Crystal record: LiAu2AsS4 (I-42m)

LiAu2AsS4 was built from LiAg2AsS4 (I-42m) by replacing Ag by Au.

How was it computed?
The geometry is from r2SCAN (our DFT code, 500 eV cutoff) under symmetry constraints. Values from the hybrid HSE06 (VASP) and PBEsol (our DFT code) follow a separate relaxation.

Computing times, on virtual CPUs of a shared AMD EPYC server
Method | k-points | One run
r2SCAN (our DFT code) | 6×6×6 | 64 s on 1 CPU
r2SCAN (GPAW) | 6×6×6 | not given
PBEsol (our DFT code) | 6×6×6 | 31 s on 1 CPU
SCAN (GPAW) | 6×6×6 | not given
TASK (VASP) | 6×6×6 | not given
HISS (our DFT code) | 3×3×3 | 57 s on 1 CPU
HSE06 (VASP) | 3×3×3 | not given
One run is the wall time to compute the 8-atom cell from scratch, at fixed geometry with those k-points, plus any analysis of its bands, orbitals and charges, which differs between methods. Semilocal runs correct the energies, forces and stresses of HISS (our DFT code) and HSE06 (VASP) for a coarse k-mesh, and a single run's time leaves them out.

A machine-learned potential finds that this structure, once disturbed, distorts and gains at least 50 meV per atom. The formation energy's elemental references include the S8 molecule. The HSE06 k-mesh is coarse, which can put its gap about 0.1 eV off.

What does the calculation predict?
Property | r2SCAN | HSE06 | PBEsol
Band gap (eV) | 0.12 | 0.99 | 0.00
Formation energy (eV/atom) | −0.265 | −0.238 | −0.213
Volume per atom (Å³) | 21.77 | 21.79 | 21.29
Harmonic-mean electron mass (m_e) | n/a | 0.166 | n/a
Harmonic-mean hole mass (m_e) | n/a | 0.35 | n/a
Highest TO phonon at Γ (cm⁻¹) | 341 | n/a | 333

The r2SCAN gap is so narrow that the bands may be crossed or inverted. The hybrid HISS in our DFT code disagrees on the band gap, giving 1.50 eV.

What is known of its stability?
At 0 K, r2SCAN finds it unstable, with imaginary vibration at the zone centre (down to 59i cm⁻¹).

Where are the atoms?
The crystal is tetragonal (I-42m). Its primitive cell in POSCAR format:
LiAu2AsS4
1.0
-2.8289 2.8289 5.4408
2.8289 -2.8289 5.4408
2.8289 2.8289 -5.4408
Li S As Au
1 4 1 2
Direct
0 0 0
0.1562 0.613 0
0.387 0.387 0.5432
0.613 0.1562 0
0.8438 0.8438 0.4568
0.5 0.5 0
0.25 0.75 0.5
0.75 0.25 0.5

Li has 4 S at 2.51 Å; As has 4 S at 2.22 Å; Au has 4 S at 2.49 Å.